Hexagonal BaSrZr2O6 from first principles

This crystal was modelled from BaSrTi2S6 (P-6m2; itself made from BaTiS3 by substitution) by replacing Ti by Hf, then replacing Hf by Zr, then replacing S by O.

Method
We optimised the atoms and lattice with plane-wave PBEsol in VASP, keeping the symmetry. For comparison we relaxed it with the machine-learned potential SevenNet-0.

Computing times, on virtual CPUs of a shared server
Method | k-points | One run
PBEsol (VASP) | 6×6×5 | 1.9 min on 1 CPU
SevenNet-0 | n/a | under 1 s on 1 CPU
One run is the wall time to compute the 10-atom cell from scratch, at fixed geometry with those k-points, plus any analysis of its bands, orbitals and charges, which differs between methods.

A machine-learned potential finds that this structure, once disturbed, distorts and gains at least 201 meV per atom.

Structure
The crystal is hexagonal (P-6m2). Its primitive cell in JSON:
{"lattice_angstrom": [[5.7843, 0.0, 0.0], [-2.8921, 5.0093, 0.0], [0.0, 0.0, 5.5266]], "species": ["O", "O", "O", "O", "O", "O", "Zr", "Zr", "Sr", "Ba"], "fractional": [[0.5093, 0.4907, 0.5], [0.3523, 0.1761, 0.0], [0.8239, 0.6477, 0.0], [0.5093, 0.0187, 0.5], [0.8239, 0.1761, 0.0], [0.9813, 0.4907, 0.5], [0.6667, 0.3333, 0.75], [0.6667, 0.3333, 0.25], [0.0, 0.0, 0.5], [0.3333, 0.6667, 0.0]]}

Properties
Band gap (eV): PBEsol gives 2.76
Formation energy (eV/atom): PBEsol gives −2.985, SevenNet-0 gives −2.873
Volume per atom (Å³): PBEsol gives 16.01, SevenNet-0 gives 17.07
Harmonic-mean electron mass (m_e): PBEsol gives 0.895

In PBEsol the gap is nearly direct; the valence edge is mainly O p; the conduction edge is mainly Zr d.

Experiment
A sample of this composition has been made, with a cell that fits Imma (Rout, 2006).

Stability
At 0 K, SevenNet-0 finds it unstable, with imaginary vibration at the zone centre (down to 181i cm⁻¹).